Relaxed structures: Ni24CrGe11

A second Cr atom was put on Ge sites at different distances from the first, in Cr-doped Ni2Ge. All runs used one cell of 36 atoms, in which the atoms and the lattice relaxed.

Ni24CrGe11 (P-62m), spin-polarized, relaxed in r2SCAN:
{"group": "P-62m", "cell": {"a": 6.909, "c": 10.037}, "sites": [["Cr", "1a", 0, 0, 0], ["Ge", "1b", 0, 0, 0.5], ["Ge", "2c", "1/3", "2/3", 0], ["Ge", "2d", "1/3", "2/3", 0.5], ["Ge", "6i", 0, 0.3305, 0.2451], ["Ni", "2e", 0, 0, 0.2591], ["Ni", "3f", 0, 0.3417, 0], ["Ni", "3g", 0, 0.3327, 0.5], ["Ni", "4h", "1/3", "2/3", 0.2511], ["Ni", "6i", 0, 0.6641, 0.3752], ["Ni", "6i", 0, 0.6689, 0.1252]]}

Ni24CrGe11 (P-62m), spin-polarized, relaxed in PBEsol:
{"group": "P-62m", "cell": {"a": 6.89, "c": 9.986}, "sites": [["Cr", "1a", 0, 0, 0], ["Ge", "1b", 0, 0, 0.5], ["Ge", "2c", "1/3", "2/3", 0], ["Ge", "2d", "1/3", "2/3", 0.5], ["Ge", "6i", 0, 0.3314, 0.2466], ["Ni", "2e", 0, 0, 0.2565], ["Ni", "3f", 0, 0.3391, 0], ["Ni", "3g", 0, 0.3327, 0.5], ["Ni", "4h", "1/3", "2/3", 0.2496], ["Ni", "6i", 0, 0.6642, 0.3747], ["Ni", "6i", 0, 0.6726, 0.1239]]}

Ni24CrGe11 (P-62m), spin-polarized, relaxed in r2SCAN+rVV10:
{"group": "P-62m", "cell": {"a": 6.888, "c": 9.994}, "sites": [["Cr", "1a", 0, 0, 0], ["Ge", "1b", 0, 0, 0.5], ["Ge", "2c", "1/3", "2/3", 0], ["Ge", "2d", "1/3", "2/3", 0.5], ["Ge", "6i", 0, 0.3307, 0.2454], ["Ni", "2e", 0, 0, 0.2586], ["Ni", "3f", 0, 0.3413, 0], ["Ni", "3g", 0, 0.3327, 0.5], ["Ni", "4h", "1/3", "2/3", 0.251], ["Ni", "6i", 0, 0.6642, 0.3752], ["Ni", "6i", 0, 0.669, 0.1251]]}

Ni12CrGe5 (C2/m), close pair, spin-polarized, relaxed in r2SCAN:
{"group": "C2/m", "cell": {"a": 6.912, "b": 12.013, "c": 10.012, "beta": 90.18}, "sites": [["Cr", "4i", 0.168, 0, 0.8725], ["Ge", "4i", 0.1639, 0, 0.3637], ["Ge", "8j", 0.1685, 0.3356, 0.374], ["Ge", "8j", 0.1694, 0.3354, 0.8842], ["Ni", "2b", 0, 0.5, 0], ["Ni", "2d", 0, 0.5, 0.5], ["Ni", "4g", 0, 0.1665, 0], ["Ni", "4h", 0, 0.1745, 0.5], ["Ni", "4i", 0.003, 0.5, 0.2508], ["Ni", "4i", 0.1638, 0, 0.6057], ["Ni", "4i", 0.1715, 0, 0.1242], ["Ni", "8j", 0.0031, 0.1633, 0.7494], ["Ni", "8j", 0.1607, 0.3279, 0.132], ["Ni", "8j", 0.1676, 0.3335, 0.6288]]}

Ni12CrGe5 (started in C2/m), close pair, spin-polarized, relaxed in PBEsol:
{"group": "Cm", "cell": {"a": 6.89, "b": 11.958, "c": 9.952, "beta": 90.22}, "sites": [["Cr", "2a", 0.0013, 0, 0.376], ["Cr", "2a", 0.1653, 0.5, 0.6241], ["Ge", "2a", 0.168, 0.5, 0.1314], ["Ge", "2a", 0.4986, 0.5, 0.8687], ["Ge", "4b", 0.0003, 0.335, 0.875], ["Ge", "4b", 0.0023, 0.3351, 0.3819], ["Ge", "4b", 0.1644, 0.1649, 0.618], ["Ge", "4b", 0.1664, 0.165, 0.125], ["Ni", "2a", 0.0018, 0, 0.6255], ["Ni", "2a", 0.1649, 0.5, 0.3745], ["Ni", "2a", 0.1684, 0.5, 0.8865], ["Ni", "2a", 0.3272, 0, 0.251], ["Ni", "2a", 0.3333, 0, 0], ["Ni", "2a", 0.3333, 0, 0.5], ["Ni", "2a", 0.3395, 0, 0.749], ["Ni", "2a", 0.4982, 0.5, 0.1136], ["Ni", "4b", 0.0014, 0.333, 0.1296], ["Ni", "4b", 0.1652, 0.167, 0.8703], ["Ni", "4b", 0.1708, 0.1703, 0.3701], ["Ni", "4b", 0.328, 0.338, 0.7487], ["Ni", "4b", 0.3333, 0.3279, 0], ["Ni", "4b", 0.3334, 0.3371, 0.5], ["Ni", "4b", 0.3387, 0.338, 0.2513], ["Ni", "4b", 0.4958, 0.1703, 0.6299]]}

Ni12CrGe5 (C2/m), close pair, spin-polarized, relaxed in r2SCAN+rVV10:
{"group": "C2/m", "cell": {"a": 6.89, "b": 11.976, "c": 9.969, "beta": 90.18}, "sites": [["Cr", "4i", 0.168, 0, 0.3722], ["Ge", "4i", 0.1639, 0, 0.864], ["Ge", "8j", 0.1684, 0.3355, 0.874], ["Ge", "8j", 0.1694, 0.3353, 0.3836], ["Ni", "2b", 0, 0.5, 0], ["Ni", "2d", 0, 0.5, 0.5], ["Ni", "4g", 0, 0.1739, 0], ["Ni", "4h", 0, 0.1661, 0.5], ["Ni", "4i", 0.0029, 0.5, 0.7506], ["Ni", "4i", 0.164, 0, 0.1066], ["Ni", "4i", 0.1711, 0, 0.624], ["Ni", "8j", 0.0032, 0.1636, 0.2495], ["Ni", "8j", 0.1609, 0.3282, 0.6313], ["Ni", "8j", 0.1676, 0.3335, 0.1285]]}

Ni12CrGe5 (P-62m), middle pair, spin-polarized, relaxed in r2SCAN:
{"group": "P-62m", "cell": {"a": 6.916, "c": 10.029}, "sites": [["Cr", "2c", "1/3", "2/3", 0], ["Ge", "1a", 0, 0, 0], ["Ge", "1b", 0, 0, 0.5], ["Ge", "2d", "1/3", "2/3", 0.5], ["Ge", "6i", 0, 0.3369, 0.2406], ["Ni", "2e", 0, 0, 0.2536], ["Ni", "3f", 0, 0.3252, 0], ["Ni", "3g", 0, 0.3338, 0.5], ["Ni", "4h", "1/3", "2/3", 0.2593], ["Ni", "6i", 0, 0.6658, 0.1255], ["Ni", "6i", 0, 0.6686, 0.3755]]}

Ni12CrGe5 (P-62m), middle pair, spin-polarized, relaxed in PBEsol:
{"group": "P-62m", "cell": {"a": 6.893, "c": 9.959}, "sites": [["Cr", "2c", "1/3", "2/3", 0], ["Ge", "1a", 0, 0, 0], ["Ge", "1b", 0, 0, 0.5], ["Ge", "2d", "1/3", "2/3", 0.5], ["Ge", "6i", 0, 0.3357, 0.2431], ["Ni", "2e", 0, 0, 0.25], ["Ni", "3f", 0, 0.3288, 0], ["Ni", "3g", 0, 0.334, 0.5], ["Ni", "4h", "1/3", "2/3", 0.2561], ["Ni", "6i", 0, 0.6615, 0.1232], ["Ni", "6i", 0, 0.669, 0.3747]]}

Ni12CrGe5 (P-62m), middle pair, spin-polarized, relaxed in r2SCAN+rVV10:
{"group": "P-62m", "cell": {"a": 6.896, "c": 9.984}, "sites": [["Cr", "2c", "1/3", "2/3", 0], ["Ge", "1a", 0, 0, 0], ["Ge", "1b", 0, 0, 0.5], ["Ge", "2d", "1/3", "2/3", 0.5], ["Ge", "6i", 0, 0.3367, 0.241], ["Ni", "2e", 0, 0, 0.2532], ["Ni", "3f", 0, 0.3257, 0], ["Ni", "3g", 0, 0.3338, 0.5], ["Ni", "4h", "1/3", "2/3", 0.259], ["Ni", "6i", 0, 0.6654, 0.1253], ["Ni", "6i", 0, 0.6687, 0.3755]]}

Ni12CrGe5 (P-62m), far pair, spin-polarized, relaxed in r2SCAN:
{"group": "P-62m", "cell": {"a": 6.926, "c": 5.003}, "sites": [["Cr", "1a", 0, 0, 0], ["Ge", "2c", "1/3", "2/3", 0], ["Ge", "3g", 0, 0.6715, 0.5], ["Ni", "1b", 0, 0, 0.5], ["Ni", "2d", "1/3", "2/3", 0.5], ["Ni", "3f", 0, 0.6584, 0], ["Ni", "6i", 0, 0.3323, 0.2498]]}

Ni12CrGe5 (P-62m), far pair, spin-polarized, relaxed in PBEsol:
{"group": "P-62m", "cell": {"a": 6.9, "c": 4.973}, "sites": [["Cr", "1a", 0, 0, 0], ["Ge", "2c", "1/3", "2/3", 0], ["Ge", "3g", 0, 0.6702, 0.5], ["Ni", "1b", 0, 0, 0.5], ["Ni", "2d", "1/3", "2/3", 0.5], ["Ni", "3f", 0, 0.6612, 0], ["Ni", "6i", 0, 0.3287, 0.2479]]}

Ni12CrGe5 (P-62m), far pair, spin-polarized, relaxed in r2SCAN+rVV10:
{"group": "P-62m", "cell": {"a": 6.905, "c": 4.981}, "sites": [["Cr", "1a", 0, 0, 0], ["Ge", "2c", "1/3", "2/3", 0], ["Ge", "3g", 0, 0.6713, 0.5], ["Ni", "1b", 0, 0, 0.5], ["Ni", "2d", "1/3", "2/3", 0.5], ["Ni", "3f", 0, 0.6588, 0], ["Ni", "6i", 0, 0.3323, 0.2497]]}
